Relaxed structures: SnBeS2

Sheets with different numbers of (001) layers were taken from layered SnBeS2, stacked as in the bulk. Indices refer to the conventional cell of the ordered crystal (Cm). Each sheet stands free in vacuum, and its atoms and in-plane lattice relaxed.

A sheet of SnBeS2 (Cm), 1 layer, relaxed in PBE+D3(BJ) (VASP):
4
Lattice="5.1565 -0.1096 0 -1.1671 3.3785 0 0 0 15.712" pbc="T T F"
S 2.406 0.831 6.41
Sn 3.014 2.932 7.673
Be 1.396 0.482 8.248
S 1.163 2.293 9.309

A sheet of SnBeS2 (Cm), 2 layers, relaxed in PBE+D3(BJ) (VASP):
8
Lattice="5.2808 -0.0658 0 -1.1666 3.377 0 0 0 19.9636" pbc="T T F"
S 2.492 0.861 6.267
Sn 3.095 2.959 7.561
Be 1.404 0.485 8.028
S 1.16 2.291 9.08
S 3.881 1.341 10.875
Sn 0.428 0.148 12.091
Be 2.849 0.984 12.676
S 2.644 2.803 13.71

A sheet of SnBeS2 (Cm), 3 layers, relaxed in PBE+D3(BJ) (VASP):
12
Lattice="5.3449 -0.0446 0 -1.1671 3.3786 0 0 0 24.2151" pbc="T T F"
S 2.542 0.878 6.246
Sn 3.147 2.978 7.548
Be 1.436 0.496 7.987
S 1.182 2.299 9.038
S 3.943 1.362 10.727
Sn 0.41 0.142 11.977
Be 2.826 0.976 12.447
S 2.616 2.795 13.475
S 0.021 1.898 15.169
Sn 1.86 0.643 16.383
Be 4.325 1.494 16.958
S 4.114 3.312 17.987

A sheet of SnBeS2 (Cm), 4 layers, relaxed in PBE+D3(BJ) (VASP):
16
Lattice="5.3778 -0.0335 0 -1.1673 3.3792 0 0 0 28.4667" pbc="T T F"
S 2.568 0.887 6.233
Sn 3.175 2.988 7.537
Be 1.456 0.503 7.966
S 1.196 2.304 9.016
S 3.975 1.373 10.67
Sn 0.414 0.143 11.923
Be 2.85 0.984 12.382
S 2.636 2.802 13.408
S 0.032 1.902 15.045
Sn 1.849 0.639 16.296
Be 4.284 1.48 16.756
S 4.071 3.298 17.782
S 1.461 2.396 19.445
Sn 3.305 1.142 20.659
Be 0.417 2.035 21.229
S 1.369 0.473 22.256
